Relaxed structures: Pt2PdAl

One point defect at a time was put into Pt2PdAl: Pd-on-Al antisite; Pd vacancy; Pt-on-Pd antisite. The perfect cell has 32 atoms. Its lattice was held, and the atoms relaxed.

A neutral Pd-on-Al antisite in Pt2PdAl (P4/mbm), 32-atom cell, relaxed in r2SCAN:
{"group": "Fmmm", "cell": {"a": 8.228, "b": 15.17, "c": 15.17}, "sites": [["Al", "4a", 0, 0, 0], ["Al", "8c", 0, 0.25, 0.25], ["Al", "8h", 0, 0.2484, 0.5], ["Al", "8i", 0, 0, 0.2448], ["Pd", "4b", 0, 0, 0.5], ["Pd", "16m", 0, 0.1254, 0.371], ["Pd", "16m", 0, 0.1288, 0.1251], ["Pt", "16j", 0.25, 0.25, 0.1546], ["Pt", "16k", 0.25, 0.0956, 0.25], ["Pt", "16n", 0.2376, 0, 0.0976], ["Pt", "16o", 0.2491, 0.1537, 0.5]]}

A neutral Pd-on-Al antisite in Pt2PdAl (P4/mbm), 32-atom cell, relaxed in PBEsol:
{"group": "Fmmm", "cell": {"a": 8.199, "b": 15.083, "c": 15.083}, "sites": [["Al", "4a", 0, 0, 0], ["Al", "8c", 0, 0.25, 0.25], ["Al", "8h", 0, 0.2488, 0.5], ["Al", "8i", 0, 0, 0.2473], ["Pd", "4b", 0, 0, 0.5], ["Pd", "16m", 0, 0.1255, 0.3716], ["Pd", "16m", 0, 0.1277, 0.1249], ["Pt", "16j", 0.25, 0.25, 0.1521], ["Pt", "16k", 0.25, 0.0983, 0.25], ["Pt", "16n", 0.2404, 0, 0.1001], ["Pt", "16o", 0.2491, 0.1512, 0.5]]}

A neutral Pd vacancy in Pt2PdAl (P4/mbm), 32-atom cell, relaxed in r2SCAN:
{"group": "I4/m", "cell": {"a": 10.727, "c": 8.228}, "sites": [["Al", "8h", 0.0044, 0.2524, 0], ["Al", "8h", 0.0084, 0.7589, 0.5], ["Pd", "2a", 0, 0, 0], ["Pd", "4c", 0, 0.5, 0], ["Pd", "8h", 0.2483, 0.2516, 0.5], ["Pt", "16i", 0.0933, 0.1532, 0.2546], ["Pt", "16i", 0.0952, 0.6556, 0.2502]]}

A neutral Pd vacancy in Pt2PdAl (P4/mbm), 32-atom cell, relaxed in PBEsol:
{"group": "I4/m", "cell": {"a": 10.666, "c": 8.199}, "sites": [["Al", "8h", 0.0032, 0.2519, 0], ["Al", "8h", 0.0068, 0.7589, 0.5], ["Pd", "2a", 0, 0, 0], ["Pd", "4c", 0, 0.5, 0], ["Pd", "8h", 0.2474, 0.2509, 0.5], ["Pt", "16i", 0.095, 0.1521, 0.2531], ["Pt", "16i", 0.0965, 0.6541, 0.2505]]}

A neutral Pt-on-Pd antisite in Pt2PdAl (P4/mbm), 32-atom cell, relaxed in r2SCAN:
{"group": "I4/m", "cell": {"a": 10.727, "c": 8.228}, "sites": [["Al", "8h", 0.0007, 0.2505, 0], ["Al", "8h", 0.0009, 0.7512, 0.5], ["Pd", "2a", 0, 0, 0], ["Pd", "4c", 0, 0.5, 0], ["Pd", "8h", 0.248, 0.7509, 0], ["Pt", "2b", 0, 0, 0.5], ["Pt", "16i", 0.095, 0.6547, 0.2509], ["Pt", "16i", 0.0956, 0.155, 0.2504]]}

A neutral Pt-on-Pd antisite in Pt2PdAl (P4/mbm), 32-atom cell, relaxed in PBEsol:
{"group": "I4/m", "cell": {"a": 10.666, "c": 8.199}, "sites": [["Al", "8h", 0.0003, 0.7502, 0.5], ["Al", "8h", 0.0003, 0.2502, 0], ["Pd", "2a", 0, 0, 0], ["Pd", "4c", 0, 0.5, 0], ["Pd", "8h", 0.2486, 0.751, 0], ["Pt", "2b", 0, 0, 0.5], ["Pt", "16i", 0.0966, 0.6531, 0.2505], ["Pt", "16i", 0.0971, 0.1534, 0.2504]]}
